Relaxed structures: HfZrVTe6

Sheets with different numbers of layers were taken from layered HfZrVTe6, stacked as in the bulk. Each sheet stands free in vacuum, and its atoms and in-plane lattice relaxed.

A sheet of HfZrVTe6 (Cm), 1 layer, spin-polarized, relaxed in PBE+D3(BJ) (VASP):
9
Lattice="9.9959 -0.005 0 -0.7121 3.7104 0 0 0 16.6501" pbc="T T F"
Te 0.828 2.082 6.48
Te 7.114 3.289 6.506
Te 4.179 0.802 6.605
Zr 0.095 0.018 8.325
Hf 6.372 1.223 8.346
V 2.828 2.466 8.341
Te 2.252 0.432 10.114
Te 4.891 2.862 10.147
Te 8.577 1.646 10.174

A sheet of HfZrVTe6 (Cm), 2 layers, spin-polarized, relaxed in PBE+D3(BJ) (VASP):
18
Lattice="10.0077 0.0011 0 -0.7107 3.7028 0 0 0 23.1843" pbc="T T F"
Te 0.85 2.083 6.448
Te 7.116 3.285 6.453
Te 4.158 0.798 6.607
Zr 0.071 0.014 8.27
Hf 6.379 1.224 8.308
V 2.824 2.462 8.37
Te 2.207 0.424 10.089
Te 8.588 1.648 10.108
Te 4.919 2.864 10.11
Te 4.274 0.82 13.107
Te 7.245 3.31 13.051
Te 0.662 2.047 13.161
V 9.28 3.701 14.846
Zr 6.534 1.254 14.894
Hf 2.836 2.464 14.94
Te 8.72 1.674 16.644
Te 2.024 0.388 16.712
Te 5.03 2.885 16.764
